Cu2SnTe3 (P21/m)

This crystal was derived from Cu2TiTe3 (P21/m) by replacing Ti by Sn.

rev-vdW-DF2: plane-wave DFT (VASP), gave the structure
HSE06+D3(BJ): hybrid DFT (VASP), at the rev-vdW-DF2 geometry
TASK: meta-GGA DFT (VASP), at the rev-vdW-DF2 geometry

Computing times, on virtual CPUs of a shared Intel Xeon server
Method | k-points | One run
rev-vdW-DF2 (VASP) | 4×8×3 | 3 min on 8 CPUs
r2SCAN+D3(BJ) (VASP) | 4×8×3 | 6.7 min on 8 CPUs
TASK (VASP) | 4×8×3 | 22 min on 8 CPUs
HSE06+D3(BJ) (VASP) | 4×8×4 | 75 min on 16 CPUs
One run is the wall time to compute the 12-atom cell from scratch, at fixed geometry with those k-points, plus any analysis of its bands, orbitals and charges, which differs between methods. HSE06+D3(BJ) (VASP) takes its exact exchange from every second k-point along each axis.

HSE06+D3(BJ) tends to make a metal's bands too wide and its moments too large, so a GGA is often nearer to measurement. TASK is a meta-GGA for band gaps, whose exchange depends strongly on the kinetic energy density, with LDA correlation. The density of states is a broadened average over interpolated bands, and can be 20% or more from the value at the Fermi level itself.

data_Cu2SnTe3
_symmetry_space_group_name_H-M 'P21/m'
_symmetry_Int_Tables_number 11
_cell_length_a 7.391
_cell_length_b 4.124
_cell_length_c 10.554
_cell_angle_alpha 90
_cell_angle_beta 99.77
_cell_angle_gamma 90
loop_
_atom_site_label
_atom_site_fract_x
_atom_site_fract_y
_atom_site_fract_z
Sn1 0.693 0.25 0.3072
Cu1 0.0391 0.75 0.436
Cu2 0.5229 0.75 0.0827
Te1 0.3234 0.25 0.1259
Te2 0.258 0.25 0.4476
Te3 0.1113 0.25 0.8255

Formation energy (eV/atom): rev-vdW-DF2 gives −0.046
Volume per atom (Å³): rev-vdW-DF2 gives 26.42
Density of states within 0.4 eV of E_F (states/eV per atom): rev-vdW-DF2 gives 0.48, HSE06+D3(BJ) gives 0.34, TASK gives 0.42

It has no band gap in rev-vdW-DF2. It has none in HSE06+D3(BJ) either.

A sample of this composition has been made, with a cell that fits F-43m (Alzahrani et al., 2020).